Relaxed structures: Ta5NbN3

One point defect at a time was put into Ta5NbN3: Nb-on-Ta antisite (site 3 of 3); Ta interstitial. The perfect cell has 27 atoms. Its lattice was held, and the atoms relaxed.

A neutral Nb-on-Ta antisite (site 3 of 3) in Ta5NbN3 (Cm), 27-atom cell, relaxed in r2SCAN:
27
Lattice="5.2919 0 -4.9437 -2.6391 -4.5877 -4.9363 -2.6391 4.5877 -4.9363" pbc="T T T"
Nb 1.774 -3.06 -11.097
Ta -0.871 -1.533 -11.097
Nb -3.519 -0.001 -11.092
Nb 1.772 -0.002 -11.105
Ta -0.871 1.53 -11.096
Ta 1.774 3.058 -11.091
N 0 -0.004 -9.882
N 2.644 4.581 -9.867
Ta 0.891 -1.523 -8.657
Ta 0.888 1.53 -8.67
Ta -1.751 0.005 -8.646
N 0.006 -3.044 -7.409
N -2.624 -1.538 -7.419
N 2.655 -1.541 -7.411
N -2.634 1.545 -7.41
N 2.643 1.539 -7.423
N 0.009 3.043 -7.412
Ta -0.878 -1.529 -6.154
Nb 1.765 0.002 -6.162
Ta -0.877 1.531 -6.154
N -0.007 0 -4.937
Ta -1.757 -3.061 -3.72
Ta 0.887 -1.525 -3.725
Ta -1.761 -0.001 -3.705
Ta 3.534 0 -3.703
Ta 0.892 1.532 -3.73
Ta -1.751 3.054 -3.717

A neutral Nb-on-Ta antisite (site 3 of 3) in Ta5NbN3 (Cm), 27-atom cell, relaxed in PBE:
27
Lattice="5.3107 0 -4.9653 -2.6516 -4.6063 -4.9612 -2.6516 4.6063 -4.9612" pbc="T T T"
Nb 1.777 -3.073 -11.153
Ta -0.879 -1.539 -11.152
Nb -3.539 0 -11.15
Nb 1.774 -0.002 -11.16
Ta -0.879 1.535 -11.151
Ta 1.777 3.072 -11.146
N -0.002 -0.004 -9.93
N 2.652 4.602 -9.918
Ta 0.891 -1.529 -8.697
Ta -1.762 0.005 -8.687
Ta 0.888 1.535 -8.709
N -2.64 -1.544 -7.452
N 2.651 1.544 -7.455
N 0.002 -3.058 -7.444
N 2.661 -1.546 -7.445
N -2.649 1.549 -7.445
N 0.005 3.058 -7.446
Ta -0.884 -1.535 -6.186
Nb 1.769 0.002 -6.193
Ta -0.882 1.536 -6.185
N -0.007 0 -4.962
Ta -1.766 -3.075 -3.739
Ta 0.889 -1.53 -3.741
Ta -1.769 -0.001 -3.722
Ta 3.545 0.001 -3.72
Ta 0.893 1.536 -3.745
Ta -1.76 3.067 -3.734

A neutral Ta interstitial in Ta5NbN3 (Cm), 27-atom cell, relaxed in r2SCAN:
28
Lattice="5.2919 0 -4.9437 -2.6391 -4.5877 -4.9363 -2.6391 4.5877 -4.9363" pbc="T T T"
Nb 0.407 -0.572 -12.158
Ta 1.802 -3.01 -11.101
Nb -3.548 0.055 -11.134
Ta 1.824 3.164 -11.131
Ta -0.818 1.55 -11.002
Ta -1.226 -1.658 -10.754
Ta 2.157 0.301 -10.751
N 0.063 0.009 -9.82
Ta 0.925 -1.474 -8.6
Ta 0.96 1.563 -8.562
Ta -1.706 0.007 -8.541
N 0.106 -3.012 -7.357
N 2.672 -1.554 -7.369
N -2.594 1.605 -7.423
N 2.693 1.696 -7.358
N 0.016 3.099 -7.431
N -2.689 -1.441 -7.34
Ta -0.759 1.437 -6.228
Ta -0.819 -1.523 -6.11
Nb 1.827 0.01 -6.118
N -2.613 -4.553 -4.942
N 0.074 -0.023 -4.877
Ta -1.492 2.731 -4.155
Ta -1.724 -2.989 -3.755
Ta 0.946 -1.539 -3.693
Ta 3.537 0.063 -3.738
Ta -1.647 -0.009 -3.596
Ta 0.934 1.479 -3.608

A neutral Ta interstitial in Ta5NbN3 (Cm), 27-atom cell, relaxed in PBE:
28
Lattice="5.3107 0 -4.9653 -2.6516 -4.6063 -4.9612 -2.6516 4.6063 -4.9612" pbc="T T T"
Nb 0.412 -0.585 -12.202
Ta 1.805 -3.024 -11.154
Nb -3.562 0.056 -11.193
Ta 1.824 3.175 -11.188
Ta -0.826 1.556 -11.058
Ta -1.24 -1.672 -10.801
Ta 2.17 0.302 -10.795
N 0.057 0.013 -9.868
Ta 0.923 -1.479 -8.641
Ta -1.722 0.008 -8.583
Ta 0.96 1.572 -8.601
N -2.61 1.612 -7.459
N 0.013 3.115 -7.465
N 0.103 -3.027 -7.394
N 2.678 -1.559 -7.405
N -2.706 -1.443 -7.374
N 2.697 1.704 -7.388
Ta -0.764 1.442 -6.265
Ta -0.822 -1.529 -6.141
Nb 1.831 0.009 -6.148
N -2.622 -4.572 -4.979
N 0.074 -0.021 -4.902
Ta -1.505 2.75 -4.183
Ta -1.734 -3.006 -3.776
Ta 3.555 0.063 -3.756
Ta 0.948 -1.542 -3.71
Ta -1.655 -0.009 -3.61
Ta 0.936 1.483 -3.621
